Relaxed structures: In2Al2PAs3

Biaxial strain was applied to In2Al2PAs3 in the (110) plane. Positive strain is tensile. Indices refer to the conventional cell of the ordered crystal (P-4m2). The atoms and the rest of the lattice relaxed, so that the only stress is the imposed one.

In2Al2PAs3 (P-4m2), relaxed in PBEsol+D4 (our DFT code):
{"group": "P-4m2", "cell": {"a": 4.096, "c": 11.573}, "sites": [["Al", "2g", 0, 0.5, 0.6184], ["As", "1d", 0, 0, 0.5], ["As", "2f", 0.5, 0.5, 0.2652], ["In", "2g", 0, 0.5, 0.1276], ["P", "1a", 0, 0, 0]]}

In2Al2PAs3 (P-4m2), relaxed in r2SCAN+D4 (our DFT code):
{"group": "P-4m2", "cell": {"a": 4.113, "c": 11.653}, "sites": [["Al", "2g", 0, 0.5, 0.6182], ["As", "1d", 0, 0, 0.5], ["As", "2f", 0.5, 0.5, 0.2659], ["In", "2g", 0, 0.5, 0.128], ["P", "1a", 0, 0, 0]]}

In2Al2PAs3 (P-4m2), relaxed in HSE12 (our DFT code):
{"group": "P-4m2", "cell": {"a": 4.118, "c": 11.681}, "sites": [["Al", "2g", 0, 0.5, 0.6185], ["As", "1d", 0, 0, 0.5], ["As", "2f", 0.5, 0.5, 0.2649], ["In", "2g", 0, 0.5, 0.1276], ["P", "1a", 0, 0, 0]]}

In2Al2PAs3 (P-4m2), relaxed in rev-vdW-DF2 (CP2K):
{"group": "P-4m2", "cell": {"a": 4.168, "c": 11.816}, "sites": [["Al", "2g", 0, 0.5, 0.6182], ["As", "1d", 0, 0, 0.5], ["As", "2f", 0.5, 0.5, 0.2661], ["In", "2g", 0, 0.5, 0.1277], ["P", "1a", 0, 0, 0]]}

In2Al2PAs3 (P-4m2), -1% biaxial strain in the (110) plane, relaxed in HSE06 (our DFT code):
{"group": "C222", "cell": {"a": 5.779, "b": 5.896, "c": 11.573}, "sites": [["Al", "4k", 0.25, 0.25, 0.3817], ["As", "2d", 0, 0, 0.5], ["As", "4j", 0, 0.5, 0.2654], ["In", "4k", 0.25, 0.25, 0.8722], ["P", "2a", 0, 0, 0]]}

In2Al2PAs3 (P-4m2), -1% biaxial strain in the (110) plane, relaxed in PBEsol (VASP):
{"group": "C222", "cell": {"a": 5.772, "b": 5.892, "c": 11.536}, "sites": [["Al", "4k", 0.25, 0.25, 0.3815], ["As", "2d", 0, 0, 0.5], ["As", "4j", 0, 0.5, 0.265], ["In", "4k", 0.25, 0.25, 0.8726], ["P", "2a", 0, 0, 0]]}

In2Al2PAs3 (P-4m2), -1% biaxial strain in the (110) plane, relaxed in r2SCAN (our DFT code):
{"group": "C222", "cell": {"a": 5.777, "b": 5.894, "c": 11.576}, "sites": [["Al", "4k", 0.25, 0.25, 0.3819], ["As", "2d", 0, 0, 0.5], ["As", "4j", 0, 0.5, 0.2659], ["In", "4k", 0.25, 0.25, 0.8719], ["P", "2a", 0, 0, 0]]}

In2Al2PAs3 (P-4m2), -1% biaxial strain in the (110) plane, relaxed in PBEsol+D4 (our DFT code):
{"group": "C222", "cell": {"a": 5.734, "b": 5.854, "c": 11.457}, "sites": [["Al", "4k", 0.25, 0.25, 0.3817], ["As", "2d", 0, 0, 0.5], ["As", "4j", 0, 0.5, 0.2655], ["In", "4k", 0.25, 0.25, 0.8723], ["P", "2a", 0, 0, 0]]}

In2Al2PAs3 (P-4m2), -1% biaxial strain in the (110) plane, relaxed in r2SCAN+D4 (our DFT code):
{"group": "C222", "cell": {"a": 5.758, "b": 5.876, "c": 11.537}, "sites": [["Al", "4k", 0.25, 0.25, 0.3819], ["As", "2d", 0, 0, 0.5], ["As", "4j", 0, 0.5, 0.2661], ["In", "4k", 0.25, 0.25, 0.8719], ["P", "2a", 0, 0, 0]]}

In2Al2PAs3 (P-4m2), -1% biaxial strain in the (110) plane, relaxed in HSE12 (our DFT code):
{"group": "C222", "cell": {"a": 5.765, "b": 5.882, "c": 11.564}, "sites": [["Al", "4k", 0.25, 0.25, 0.3816], ["As", "2d", 0, 0, 0.5], ["As", "4j", 0, 0.5, 0.2652], ["In", "4k", 0.25, 0.25, 0.8723], ["P", "2a", 0, 0, 0]]}

In2Al2PAs3 (P-4m2), -1% biaxial strain in the (110) plane, relaxed in rev-vdW-DF2 (CP2K):
{"group": "C222", "cell": {"a": 5.836, "b": 5.954, "c": 11.698}, "sites": [["Al", "4k", 0.25, 0.25, 0.3819], ["As", "2d", 0, 0, 0.5], ["As", "4j", 0, 0.5, 0.2663], ["In", "4k", 0.25, 0.25, 0.8723], ["P", "2a", 0, 0, 0]]}

In2Al2PAs3 (P-4m2), +1% biaxial strain in the (110) plane, relaxed in HSE06 (our DFT code):
{"group": "C222", "cell": {"a": 5.779, "b": 5.896, "c": 11.807}, "sites": [["Al", "4k", 0.25, 0.25, 0.6185], ["As", "2d", 0, 0, 0.5], ["As", "4j", 0, 0.5, 0.265], ["In", "4k", 0.25, 0.25, 0.1277], ["P", "2a", 0, 0, 0]]}

In2Al2PAs3 (P-4m2), +1% biaxial strain in the (110) plane, relaxed in PBEsol (VASP):
{"group": "C222", "cell": {"a": 5.768, "b": 5.889, "c": 11.77}, "sites": [["Al", "4k", 0.25, 0.25, 0.6187], ["As", "2d", 0, 0, 0.5], ["As", "4j", 0, 0.5, 0.2646], ["In", "4k", 0.25, 0.25, 0.1273], ["P", "2a", 0, 0, 0]]}

In2Al2PAs3 (P-4m2), +1% biaxial strain in the (110) plane, relaxed in r2SCAN (our DFT code):
{"group": "C222", "cell": {"a": 5.776, "b": 5.894, "c": 11.81}, "sites": [["Al", "4k", 0.25, 0.25, 0.6183], ["As", "2d", 0, 0, 0.5], ["As", "4j", 0, 0.5, 0.2656], ["In", "4k", 0.25, 0.25, 0.1279], ["P", "2a", 0, 0, 0]]}

In2Al2PAs3 (P-4m2), +1% biaxial strain in the (110) plane, relaxed in PBEsol+D4 (our DFT code):
{"group": "C222", "cell": {"a": 5.728, "b": 5.85, "c": 11.689}, "sites": [["Al", "4k", 0.25, 0.25, 0.6185], ["As", "2d", 0, 0, 0.5], ["As", "4j", 0, 0.5, 0.265], ["In", "4k", 0.25, 0.25, 0.1275], ["P", "2a", 0, 0, 0]]}

In2Al2PAs3 (P-4m2), +1% biaxial strain in the (110) plane, relaxed in r2SCAN+D4 (our DFT code):
{"group": "C222", "cell": {"a": 5.756, "b": 5.875, "c": 11.77}, "sites": [["Al", "4k", 0.25, 0.25, 0.6183], ["As", "2d", 0, 0, 0.5], ["As", "4j", 0, 0.5, 0.2657], ["In", "4k", 0.25, 0.25, 0.128], ["P", "2a", 0, 0, 0]]}

In2Al2PAs3 (P-4m2), +1% biaxial strain in the (110) plane, relaxed in HSE12 (our DFT code):
{"group": "C222", "cell": {"a": 5.764, "b": 5.882, "c": 11.797}, "sites": [["Al", "4k", 0.25, 0.25, 0.6186], ["As", "2d", 0, 0, 0.5], ["As", "4j", 0, 0.5, 0.2647], ["In", "4k", 0.25, 0.25, 0.1276], ["P", "2a", 0, 0, 0]]}

In2Al2PAs3 (P-4m2), +1% biaxial strain in the (110) plane, relaxed in rev-vdW-DF2 (CP2K):
{"group": "C222", "cell": {"a": 5.834, "b": 5.953, "c": 11.934}, "sites": [["Al", "4k", 0.25, 0.25, 0.6183], ["As", "2d", 0, 0, 0.5], ["As", "4j", 0, 0.5, 0.2659], ["In", "4k", 0.25, 0.25, 0.1276], ["P", "2a", 0, 0, 0]]}

In2Al2PAs3 (P-4m2), +2% biaxial strain in the (110) plane, relaxed in HSE06 (our DFT code):
{"group": "C222", "cell": {"a": 5.718, "b": 5.954, "c": 11.924}, "sites": [["Al", "4k", 0.25, 0.25, 0.6186], ["As", "2d", 0, 0, 0.5], ["As", "4j", 0, 0.5, 0.2648], ["In", "4k", 0.25, 0.25, 0.1276], ["P", "2a", 0, 0, 0]]}

In2Al2PAs3 (P-4m2), +2% biaxial strain in the (110) plane, relaxed in PBEsol (VASP):
{"group": "C222", "cell": {"a": 5.705, "b": 5.947, "c": 11.886}, "sites": [["Al", "4k", 0.25, 0.25, 0.6188], ["As", "2d", 0, 0, 0.5], ["As", "4j", 0, 0.5, 0.2644], ["In", "4k", 0.25, 0.25, 0.1272], ["P", "2a", 0, 0, 0]]}

In2Al2PAs3 (P-4m2), +2% biaxial strain in the (110) plane, relaxed in r2SCAN (our DFT code):
{"group": "C222", "cell": {"a": 5.715, "b": 5.952, "c": 11.927}, "sites": [["Al", "4k", 0.25, 0.25, 0.6184], ["As", "2d", 0, 0, 0.5], ["As", "4j", 0, 0.5, 0.2654], ["In", "4k", 0.25, 0.25, 0.1279], ["P", "2a", 0, 0, 0]]}

In2Al2PAs3 (P-4m2), +2% biaxial strain in the (110) plane, relaxed in PBEsol+D4 (our DFT code):
{"group": "C222", "cell": {"a": 5.663, "b": 5.908, "c": 11.804}, "sites": [["Al", "4k", 0.25, 0.25, 0.6186], ["As", "2d", 0, 0, 0.5], ["As", "4j", 0, 0.5, 0.2648], ["In", "4k", 0.25, 0.25, 0.1274], ["P", "2a", 0, 0, 0]]}

In2Al2PAs3 (P-4m2), +2% biaxial strain in the (110) plane, relaxed in r2SCAN+D4 (our DFT code):
{"group": "C222", "cell": {"a": 5.693, "b": 5.933, "c": 11.886}, "sites": [["Al", "4k", 0.25, 0.25, 0.6184], ["As", "2d", 0, 0, 0.5], ["As", "4j", 0, 0.5, 0.2655], ["In", "4k", 0.25, 0.25, 0.1279], ["P", "2a", 0, 0, 0]]}

In2Al2PAs3 (P-4m2), +2% biaxial strain in the (110) plane, relaxed in HSE12 (our DFT code):
{"group": "C222", "cell": {"a": 5.704, "b": 5.94, "c": 11.914}, "sites": [["Al", "4k", 0.25, 0.25, 0.6187], ["As", "2d", 0, 0, 0.5], ["As", "4j", 0, 0.5, 0.2646], ["In", "4k", 0.25, 0.25, 0.1275], ["P", "2a", 0, 0, 0]]}

In2Al2PAs3 (P-4m2), +2% biaxial strain in the (110) plane, relaxed in rev-vdW-DF2 (CP2K):
{"group": "C222", "cell": {"a": 5.771, "b": 6.012, "c": 12.052}, "sites": [["Al", "4k", 0.25, 0.25, 0.6183], ["As", "2d", 0, 0, 0.5], ["As", "4j", 0, 0.5, 0.2657], ["In", "4k", 0.25, 0.25, 0.1276], ["P", "2a", 0, 0, 0]]}

In2Al2PAs3 (P-4m2), +2% biaxial strain in the (110) plane, other dimensions held, relaxed in HSE06 (our DFT code):
{"group": "C222", "cell": {"a": 5.838, "b": 5.954, "c": 11.924}, "sites": [["Al", "4k", 0.25, 0.25, 0.6186], ["As", "2d", 0, 0, 0.5], ["As", "4j", 0, 0.5, 0.2648], ["In", "4k", 0.25, 0.25, 0.1276], ["P", "2a", 0, 0, 0]]}

In2Al2PAs3 (P-4m2), +2% biaxial strain in the (110) plane, other dimensions held, relaxed in PBEsol (VASP):
{"group": "C222", "cell": {"a": 5.831, "b": 5.947, "c": 11.886}, "sites": [["Al", "4k", 0.25, 0.25, 0.6188], ["As", "2d", 0, 0, 0.5], ["As", "4j", 0, 0.5, 0.2644], ["In", "4k", 0.25, 0.25, 0.1272], ["P", "2a", 0, 0, 0]]}

In2Al2PAs3 (P-4m2), +2% biaxial strain in the (110) plane, other dimensions held, relaxed in r2SCAN (our DFT code):
{"group": "C222", "cell": {"a": 5.836, "b": 5.952, "c": 11.927}, "sites": [["Al", "4k", 0.25, 0.25, 0.6184], ["As", "2d", 0, 0, 0.5], ["As", "4j", 0, 0.5, 0.2653], ["In", "4k", 0.25, 0.25, 0.1279], ["P", "2a", 0, 0, 0]]}

In2Al2PAs3 (P-4m2), +2% biaxial strain in the (110) plane, other dimensions held, relaxed in PBEsol+D4 (our DFT code):
{"group": "C222", "cell": {"a": 5.792, "b": 5.908, "c": 11.804}, "sites": [["Al", "4k", 0.25, 0.25, 0.6187], ["As", "2d", 0, 0, 0.5], ["As", "4j", 0, 0.5, 0.2647], ["In", "4k", 0.25, 0.25, 0.1274], ["P", "2a", 0, 0, 0]]}

In2Al2PAs3 (P-4m2), +2% biaxial strain in the (110) plane, other dimensions held, relaxed in r2SCAN+D4 (our DFT code):
{"group": "C222", "cell": {"a": 5.817, "b": 5.933, "c": 11.886}, "sites": [["Al", "4k", 0.25, 0.25, 0.6184], ["As", "2d", 0, 0, 0.5], ["As", "4j", 0, 0.5, 0.2654], ["In", "4k", 0.25, 0.25, 0.1279], ["P", "2a", 0, 0, 0]]}

In2Al2PAs3 (P-4m2), +2% biaxial strain in the (110) plane, other dimensions held, relaxed in HSE12 (our DFT code):
{"group": "C222", "cell": {"a": 5.823, "b": 5.94, "c": 11.914}, "sites": [["Al", "4k", 0.25, 0.25, 0.6187], ["As", "2d", 0, 0, 0.5], ["As", "4j", 0, 0.5, 0.2645], ["In", "4k", 0.25, 0.25, 0.1275], ["P", "2a", 0, 0, 0]]}

In2Al2PAs3 (P-4m2), +2% biaxial strain in the (110) plane, other dimensions held, relaxed in rev-vdW-DF2 (CP2K):
{"group": "C222", "cell": {"a": 5.895, "b": 6.012, "c": 12.052}, "sites": [["Al", "4k", 0.25, 0.25, 0.6184], ["As", "2d", 0, 0, 0.5], ["As", "4j", 0, 0.5, 0.2657], ["In", "4k", 0.25, 0.25, 0.1275], ["P", "2a", 0, 0, 0]]}
